Relaxed structures: Mo3Pd13

In Mo3Pd13, one Pd atom in 26 (site 1 of 7) was replaced by Ni, Cu or Pt. All runs used one cell of 32 atoms, in which the atoms and the lattice relaxed.

Mo3Pd13 (Amm2), relaxed in r2SCAN:
{"group": "Amm2", "cell": {"a": 7.659, "b": 7.908, "c": 7.88}, "sites": [["Mo", "2a", 0, 0, 0.9977], ["Mo", "4c", 0.243, 0, 0.7625], ["Pd", "2a", 0, 0, 0.5129], ["Pd", "2b", 0.5, 0, 0.5059], ["Pd", "2b", 0.5, 0, 0.999], ["Pd", "4c", 0.2474, 0, 0.2519], ["Pd", "4d", 0, 0.2471, 0.753], ["Pd", "4e", 0.5, 0.2414, 0.7546], ["Pd", "8f", 0.2488, 0.2485, 0.005]]}

Mo3Pd13 (Amm2), relaxed in PBEsol:
{"group": "Amm2", "cell": {"a": 7.631, "b": 7.834, "c": 7.805}, "sites": [["Mo", "2a", 0, 0, 0.0038], ["Mo", "4c", 0.2459, 0, 0.7589], ["Pd", "2a", 0, 0, 0.5115], ["Pd", "2b", 0.5, 0, 0.5061], ["Pd", "2b", 0.5, 0, 0.999], ["Pd", "4c", 0.247, 0, 0.2528], ["Pd", "4d", 0, 0.245, 0.7532], ["Pd", "4e", 0.5, 0.2428, 0.7544], ["Pd", "8f", 0.2485, 0.2478, 0.0051]]}

Mo3Pd13 (Amm2), relaxed in r2SCAN+rVV10:
{"group": "Amm2", "cell": {"a": 7.637, "b": 7.872, "c": 7.842}, "sites": [["Mo", "2a", 0, 0, 0.9991], ["Mo", "4c", 0.2437, 0, 0.7614], ["Pd", "2a", 0, 0, 0.5122], ["Pd", "2b", 0.5, 0, 0.5058], ["Pd", "2b", 0.5, 0, 0.9992], ["Pd", "4c", 0.2476, 0, 0.2522], ["Pd", "4d", 0, 0.2472, 0.7531], ["Pd", "4e", 0.5, 0.242, 0.7546], ["Pd", "8f", 0.2489, 0.2487, 0.0051]]}

Mo3Pd13 (Amm2), relaxed in HSE06:
{"group": "Amm2", "cell": {"a": 7.629, "b": 7.897, "c": 7.89}, "sites": [["Mo", "2a", 0, 0, 0.991], ["Mo", "4c", 0.2413, 0, 0.7668], ["Pd", "2a", 0, 0, 0.5158], ["Pd", "2b", 0.5, 0, 0.5048], ["Pd", "2b", 0.5, 0, 0.9984], ["Pd", "4c", 0.2465, 0, 0.2507], ["Pd", "4d", 0, 0.2475, 0.7542], ["Pd", "4e", 0.5, 0.2395, 0.7541], ["Pd", "8f", 0.2492, 0.2484, 0.0045]]}

Ni substituting for Pd (site 1 of 7) in Mo3Pd13 (Amm2), 1 in 26, relaxed in r2SCAN:
{"group": "Imm2", "cell": {"a": 7.887, "b": 15.277, "c": 7.86}, "sites": [["Mo", "2a", 0, 0, 0.9993], ["Mo", "2b", 0, 0.5, 0.003], ["Mo", "4d", 0, 0.1213, 0.2443], ["Mo", "4d", 0, 0.3785, 0.2377], ["Ni", "2a", 0, 0, 0.4793], ["Pd", "2b", 0, 0.5, 0.4878], ["Pd", "4c", 0.2421, 0, 0.2493], ["Pd", "4c", 0.2485, 0.5, 0.2457], ["Pd", "4d", 0, 0.1216, 0.7442], ["Pd", "4d", 0, 0.2507, 0.001], ["Pd", "4d", 0, 0.251, 0.4944], ["Pd", "4d", 0, 0.3773, 0.7492], ["Pd", "8e", 0.2426, 0.2503, 0.2455], ["Pd", "8e", 0.2461, 0.1227, 0.4944], ["Pd", "8e", 0.2469, 0.1239, 0.9951]]}

Ni substituting for Pd (site 1 of 7) in Mo3Pd13 (Amm2), 1 in 26, relaxed in PBEsol:
{"group": "Imm2", "cell": {"a": 7.815, "b": 15.224, "c": 7.785}, "sites": [["Mo", "2a", 0, 0, 0.9935], ["Mo", "2b", 0, 0.5, 0.9972], ["Mo", "4d", 0, 0.1227, 0.2469], ["Mo", "4d", 0, 0.3771, 0.241], ["Ni", "2a", 0, 0, 0.4821], ["Pd", "2b", 0, 0.5, 0.4892], ["Pd", "4c", 0.2402, 0, 0.2492], ["Pd", "4c", 0.2463, 0.5, 0.2456], ["Pd", "4d", 0, 0.1213, 0.7433], ["Pd", "4d", 0, 0.2504, 0.0009], ["Pd", "4d", 0, 0.2508, 0.4943], ["Pd", "4d", 0, 0.3773, 0.7481], ["Pd", "8e", 0.2439, 0.2503, 0.2457], ["Pd", "8e", 0.2465, 0.1238, 0.9951], ["Pd", "8e", 0.2476, 0.1227, 0.4944]]}

Ni substituting for Pd (site 1 of 7) in Mo3Pd13 (Amm2), 1 in 26, relaxed in r2SCAN+rVV10:
{"group": "Imm2", "cell": {"a": 7.852, "b": 15.229, "c": 7.822}, "sites": [["Mo", "2a", 0, 0, 0.0019], ["Mo", "2b", 0, 0.5, 0.9985], ["Mo", "4d", 0, 0.1215, 0.755], ["Mo", "4d", 0, 0.3781, 0.7613], ["Ni", "2a", 0, 0, 0.5194], ["Pd", "2b", 0, 0.5, 0.5116], ["Pd", "4c", 0.2423, 0, 0.7507], ["Pd", "4c", 0.2486, 0.5, 0.7545], ["Pd", "4d", 0, 0.1217, 0.2561], ["Pd", "4d", 0, 0.2506, 0.9993], ["Pd", "4d", 0, 0.251, 0.5055], ["Pd", "4d", 0, 0.3771, 0.2511], ["Pd", "8e", 0.2431, 0.2503, 0.7545], ["Pd", "8e", 0.2462, 0.1228, 0.5056], ["Pd", "8e", 0.2471, 0.124, 0.005]]}

Ni substituting for Pd (site 1 of 7) in Mo3Pd13 (Amm2), 1 in 26, relaxed in HSE06:
{"group": "Imm2", "cell": {"a": 7.876, "b": 15.205, "c": 7.87}, "sites": [["Mo", "2a", 0, 0, 0.9929], ["Mo", "2b", 0, 0.5, 0.9913], ["Mo", "4d", 0, 0.1199, 0.7597], ["Mo", "4d", 0, 0.3792, 0.7657], ["Ni", "2a", 0, 0, 0.5248], ["Pd", "2b", 0, 0.5, 0.515], ["Pd", "4c", 0.2434, 0, 0.7518], ["Pd", "4c", 0.2484, 0.5, 0.7553], ["Pd", "4d", 0, 0.1214, 0.2541], ["Pd", "4d", 0, 0.2509, 0.9983], ["Pd", "4d", 0, 0.2509, 0.5048], ["Pd", "4d", 0, 0.3776, 0.2498], ["Pd", "8e", 0.2408, 0.2503, 0.7541], ["Pd", "8e", 0.2461, 0.1229, 0.5055], ["Pd", "8e", 0.2469, 0.1242, 0.0045]]}

Cu substituting for Pd (site 1 of 7) in Mo3Pd13 (Amm2), 1 in 26, relaxed in r2SCAN:
{"group": "Imm2", "cell": {"a": 7.882, "b": 15.287, "c": 7.882}, "sites": [["Cu", "2a", 0, 0, 0.4961], ["Mo", "2a", 0, 0, 0.0001], ["Mo", "2b", 0, 0.5, 0.0033], ["Mo", "4d", 0, 0.1242, 0.2365], ["Mo", "4d", 0, 0.3795, 0.2361], ["Pd", "2b", 0, 0.5, 0.488], ["Pd", "4c", 0.239, 0, 0.2503], ["Pd", "4c", 0.2481, 0.5, 0.2471], ["Pd", "4d", 0, 0.1221, 0.7457], ["Pd", "4d", 0, 0.2507, 0.0007], ["Pd", "4d", 0, 0.2511, 0.4938], ["Pd", "4d", 0, 0.3778, 0.7495], ["Pd", "8e", 0.2429, 0.2506, 0.2449], ["Pd", "8e", 0.2448, 0.1229, 0.4932], ["Pd", "8e", 0.248, 0.124, 0.9955]]}

Cu substituting for Pd (site 1 of 7) in Mo3Pd13 (Amm2), 1 in 26, relaxed in PBEsol:
{"group": "Imm2", "cell": {"a": 7.811, "b": 15.235, "c": 7.803}, "sites": [["Cu", "2a", 0, 0, 0.5036], ["Mo", "2a", 0, 0, 0.0059], ["Mo", "2b", 0, 0.5, 0.0028], ["Mo", "4d", 0, 0.1253, 0.76], ["Mo", "4d", 0, 0.3778, 0.7602], ["Pd", "2b", 0, 0.5, 0.5107], ["Pd", "4c", 0.2377, 0, 0.7497], ["Pd", "4c", 0.2457, 0.5, 0.7533], ["Pd", "4d", 0, 0.1218, 0.2553], ["Pd", "4d", 0, 0.2503, 0.9994], ["Pd", "4d", 0, 0.2508, 0.5063], ["Pd", "4d", 0, 0.3776, 0.2517], ["Pd", "8e", 0.2442, 0.2506, 0.7549], ["Pd", "8e", 0.2467, 0.1229, 0.5067], ["Pd", "8e", 0.2475, 0.1238, 0.0045]]}

Cu substituting for Pd (site 1 of 7) in Mo3Pd13 (Amm2), 1 in 26, relaxed in r2SCAN+rVV10:
{"group": "Imm2", "cell": {"a": 7.848, "b": 15.238, "c": 7.843}, "sites": [["Cu", "2a", 0, 0, 0.5037], ["Mo", "2a", 0, 0, 0.0011], ["Mo", "2b", 0, 0.5, 0.9983], ["Mo", "4d", 0, 0.1242, 0.7625], ["Mo", "4d", 0, 0.379, 0.7627], ["Pd", "2b", 0, 0.5, 0.5113], ["Pd", "4c", 0.2395, 0, 0.7497], ["Pd", "4c", 0.248, 0.5, 0.7531], ["Pd", "4d", 0, 0.1222, 0.2545], ["Pd", "4d", 0, 0.2506, 0.9996], ["Pd", "4d", 0, 0.251, 0.5061], ["Pd", "4d", 0, 0.3775, 0.2508], ["Pd", "8e", 0.2434, 0.2505, 0.7551], ["Pd", "8e", 0.2449, 0.1229, 0.5068], ["Pd", "8e", 0.2483, 0.124, 0.0047]]}

Cu substituting for Pd (site 1 of 7) in Mo3Pd13 (Amm2), 1 in 26, relaxed in HSE06:
{"group": "Imm2", "cell": {"a": 7.872, "b": 15.212, "c": 7.906}, "sites": [["Cu", "2a", 0, 0, 0.4967], ["Mo", "2a", 0, 0, 0.0068], ["Mo", "2b", 0, 0.5, 0.0088], ["Mo", "4d", 0, 0.1236, 0.2299], ["Mo", "4d", 0, 0.381, 0.2321], ["Pd", "2b", 0, 0.5, 0.4854], ["Pd", "4c", 0.239, 0, 0.2493], ["Pd", "4c", 0.2485, 0.5, 0.2467], ["Pd", "4d", 0, 0.1224, 0.7478], ["Pd", "4d", 0, 0.2509, 0.0015], ["Pd", "4d", 0, 0.2511, 0.4945], ["Pd", "4d", 0, 0.3784, 0.7506], ["Pd", "8e", 0.2409, 0.2505, 0.2453], ["Pd", "8e", 0.2448, 0.1231, 0.4935], ["Pd", "8e", 0.248, 0.1243, 0.9959]]}

Pt substituting for Pd (site 1 of 7) in Mo3Pd13 (Amm2), 1 in 26, relaxed in r2SCAN:
{"group": "Imm2", "cell": {"a": 7.911, "b": 15.328, "c": 7.88}, "sites": [["Mo", "2a", 0, 0, 0.9974], ["Mo", "2b", 0, 0.5, 0.9967], ["Mo", "4d", 0, 0.1208, 0.7605], ["Mo", "4d", 0, 0.3784, 0.7625], ["Pd", "2b", 0, 0.5, 0.5138], ["Pd", "4c", 0.2484, 0.5, 0.754], ["Pd", "4c", 0.2487, 0, 0.7538], ["Pd", "4d", 0, 0.1242, 0.252], ["Pd", "4d", 0, 0.2504, 0.9994], ["Pd", "4d", 0, 0.2506, 0.5056], ["Pd", "4d", 0, 0.3763, 0.252], ["Pd", "8e", 0.2408, 0.2497, 0.7545], ["Pd", "8e", 0.2479, 0.1244, 0.0052], ["Pd", "8e", 0.2483, 0.3754, 0.0043], ["Pt", "2a", 0, 0, 0.5153]]}

Pt substituting for Pd (site 1 of 7) in Mo3Pd13 (Amm2), 1 in 26, relaxed in PBEsol:
{"group": "Imm2", "cell": {"a": 7.838, "b": 15.272, "c": 7.805}, "sites": [["Mo", "2a", 0, 0, 0.0033], ["Mo", "2b", 0, 0.5, 0.0031], ["Mo", "4d", 0, 0.1224, 0.7576], ["Mo", "4d", 0, 0.377, 0.759], ["Pd", "2b", 0, 0.5, 0.5122], ["Pd", "4c", 0.2461, 0.5, 0.7539], ["Pd", "4c", 0.2464, 0, 0.7539], ["Pd", "4d", 0, 0.1239, 0.2527], ["Pd", "4d", 0, 0.2504, 0.9994], ["Pd", "4d", 0, 0.2504, 0.5059], ["Pd", "4d", 0, 0.3765, 0.2528], ["Pd", "8e", 0.2424, 0.2498, 0.7544], ["Pd", "8e", 0.2475, 0.1243, 0.0053], ["Pd", "8e", 0.2477, 0.3756, 0.0044], ["Pt", "2a", 0, 0, 0.5136]]}

Pt substituting for Pd (site 1 of 7) in Mo3Pd13 (Amm2), 1 in 26, relaxed in r2SCAN+rVV10:
{"group": "Imm2", "cell": {"a": 7.875, "b": 15.282, "c": 7.842}, "sites": [["Mo", "2a", 0, 0, 0.9988], ["Mo", "2b", 0, 0.5, 0.9983], ["Mo", "4d", 0, 0.1212, 0.7597], ["Mo", "4d", 0, 0.378, 0.7615], ["Pd", "2b", 0, 0.5, 0.5131], ["Pd", "4c", 0.2484, 0.5, 0.7539], ["Pd", "4c", 0.2487, 0, 0.7537], ["Pd", "4d", 0, 0.1243, 0.2522], ["Pd", "4d", 0, 0.2504, 0.9996], ["Pd", "4d", 0, 0.2505, 0.5056], ["Pd", "4d", 0, 0.3762, 0.2523], ["Pd", "8e", 0.2415, 0.2497, 0.7546], ["Pd", "8e", 0.2482, 0.1244, 0.0053], ["Pd", "8e", 0.2484, 0.3754, 0.0044], ["Pt", "2a", 0, 0, 0.5145]]}

Pt substituting for Pd (site 1 of 7) in Mo3Pd13 (Amm2), 1 in 26, relaxed in HSE06:
{"group": "Imm2", "cell": {"a": 7.895, "b": 15.273, "c": 7.886}, "sites": [["Mo", "2a", 0, 0, 0.0091], ["Mo", "2b", 0, 0.5, 0.0096], ["Mo", "4d", 0, 0.1199, 0.236], ["Mo", "4d", 0, 0.3791, 0.2334], ["Pd", "2b", 0, 0.5, 0.4833], ["Pd", "4c", 0.2486, 0, 0.2454], ["Pd", "4c", 0.2489, 0.5, 0.2448], ["Pd", "4d", 0, 0.1237, 0.749], ["Pd", "4d", 0, 0.2505, 0.0011], ["Pd", "4d", 0, 0.2506, 0.4953], ["Pd", "4d", 0, 0.3768, 0.7491], ["Pd", "8e", 0.2391, 0.2497, 0.2459], ["Pd", "8e", 0.2477, 0.1245, 0.9952], ["Pd", "8e", 0.2483, 0.3753, 0.9962], ["Pt", "2a", 0, 0, 0.4821]]}
